Computed properties of Cs6Cu2SO (P-3m1)

This crystal was modelled from Cs3CuO (P63/mmc; itself made from Cs3AuO by substitution) by replacing 50% of the O by S in an ordered pattern.

Method
Structure relaxed by PBEsol in the program VASP. Also run on that structure: the hybrid HSE06 (VASP) and r2SCAN (VASP). Relaxed separately: the machine-learned potential SevenNet-l3i5.

An atom moved by 0.8 Å as the cell relaxed, so its bonds may not be those that it was built with. The formation energy's elemental references include the S8 molecule.

Properties
Property | Method and value
Band gap (eV) | PBEsol gives 1.70, HSE06 gives 2.40, r2SCAN gives 2.03
Formation energy (eV/atom) | PBEsol gives −0.365, SevenNet-l3i5 gives −0.303
Volume per atom (Å³) | PBEsol gives 45.58, SevenNet-l3i5 gives 49.23
Bulk modulus (GPa) | SevenNet-l3i5 gives 4
Harmonic-mean hole mass (m_e) | r2SCAN gives 1.55
Mean electronic permittivity | PBEsol gives 4.43

In PBEsol the gap is direct; the valence edge is mainly S p.

Stability
At 0 K, PBEsol finds a vibration that is very soft or unstable.

Structure
data_Cs6Cu2SO
_symmetry_space_group_name_H-M 'P-3m1'
_symmetry_Int_Tables_number 164
_cell_length_a 8.036
_cell_length_b 8.036
_cell_length_c 8.151
_cell_angle_alpha 90
_cell_angle_beta 90
_cell_angle_gamma 120
loop_
_atom_site_label
_atom_site_fract_x
_atom_site_fract_y
_atom_site_fract_z
S1 0 0 0
O1 0 0 0.5
Cu1 0.6667 0.3333 0.3536
Cs1 0.1603 0.3206 0.2909

Computing times, on virtual CPUs of a shared server
Method | k-points | One run
PBEsol (VASP) | 4×4×4 | 3.5 min on 2 CPUs
r2SCAN (VASP) | 4×4×4 | 19 min on 2 CPUs
HSE06 (VASP) | 2×2×2 | 8.5 min on 2 CPUs
SevenNet-l3i5 | n/a | under 1 s on 1 CPU
One run is the wall time to compute the 10-atom cell from scratch, at fixed geometry with those k-points, plus any analysis of its bands, orbitals and charges, which differs between methods.